Relaxed structures: HfSc3N4

A uniaxial stress strained HfSc3N4 along [001]. Positive strain is tensile. The atoms and the rest of the lattice relaxed, so that the only stress is the imposed one.

HfSc3N4 (Pm-3m), -1.5% uniaxial strain along [001], relaxed in PBE:
{"group": "P4/mmm", "cell": {"a": 4.527, "c": 4.445}, "sites": [["Hf", "1d", 0.5, 0.5, 0.5], ["N", "1a", 0, 0, 0], ["N", "1c", 0.5, 0.5, 0], ["N", "2e", 0, 0.5, 0.5], ["Sc", "1b", 0, 0, 0.5], ["Sc", "2f", 0, 0.5, 0]]}

HfSc3N4 (Pm-3m), +1.5% uniaxial strain along [001], relaxed in PBE:
{"group": "P4/mmm", "cell": {"a": 4.499, "c": 4.58}, "sites": [["Hf", "1d", 0.5, 0.5, 0.5], ["N", "1a", 0, 0, 0], ["N", "1c", 0.5, 0.5, 0], ["N", "2e", 0, 0.5, 0.5], ["Sc", "1b", 0, 0, 0.5], ["Sc", "2f", 0, 0.5, 0]]}

HfSc3N4 (Pm-3m), +3% uniaxial strain along [001], relaxed in PBE:
{"group": "P4/mmm", "cell": {"a": 4.487, "c": 4.648}, "sites": [["Hf", "1d", 0.5, 0.5, 0.5], ["N", "1a", 0, 0, 0], ["N", "1c", 0.5, 0.5, 0], ["N", "2e", 0, 0.5, 0.5], ["Sc", "1b", 0, 0, 0.5], ["Sc", "2f", 0, 0.5, 0]]}

HfSc3N4 (Pm-3m), +3% uniaxial strain along [001], other dimensions held, relaxed in PBE:
{"group": "P4/mmm", "cell": {"a": 4.512, "c": 4.648}, "sites": [["Hf", "1d", 0.5, 0.5, 0.5], ["N", "1a", 0, 0, 0], ["N", "1c", 0.5, 0.5, 0], ["N", "2e", 0, 0.5, 0.5], ["Sc", "1b", 0, 0, 0.5], ["Sc", "2f", 0, 0.5, 0]]}
